Relaxed structures: PbSb2O6

In PbSb2O6, every Pb atom was replaced by Ca, Sr or Ba. Each began in the structure of PbSb2O6, and the atoms and the lattice relaxed within its symmetry.

BaSb2O6 (P-31m), relaxed in PBEsol (VASP):
{"group": "P-31m", "cell": {"a": 5.34, "c": 5.79}, "sites": [["Ba", "1a", 0, 0, 0], ["O", "6k", 0, 0.3851, 0.3042], ["Sb", "2d", "1/3", "2/3", 0.5]]}
